Relaxed structures: AlBN2

In AlBN2 at 4 GPa, every Al atom was replaced by Sc or In. Each began in the structure of AlBN2, and the atoms and the lattice relaxed at 4 GPa within its symmetry.

ScBN2 (P3m1), at 4 GPa, relaxed in PBEsol (VASP):
{"group": "P3m1", "cell": {"a": 3.008, "c": 4.977}, "sites": [["B", "1a", 0, 0, 0.9821], ["N", "1a", 0, 0, 0.6856], ["N", "1c", "2/3", "1/3", 0.08], ["Sc", "1c", "2/3", "1/3", 0.5023]]}

InBN2 (P3m1), at 4 GPa, relaxed in PBEsol (VASP):
{"group": "P3m1", "cell": {"a": 3.011, "c": 5.173}, "sites": [["B", "1a", 0, 0, 0.9804], ["In", "1c", "2/3", "1/3", 0.4883], ["N", "1a", 0, 0, 0.6997], ["N", "1c", "2/3", "1/3", 0.0816]]}
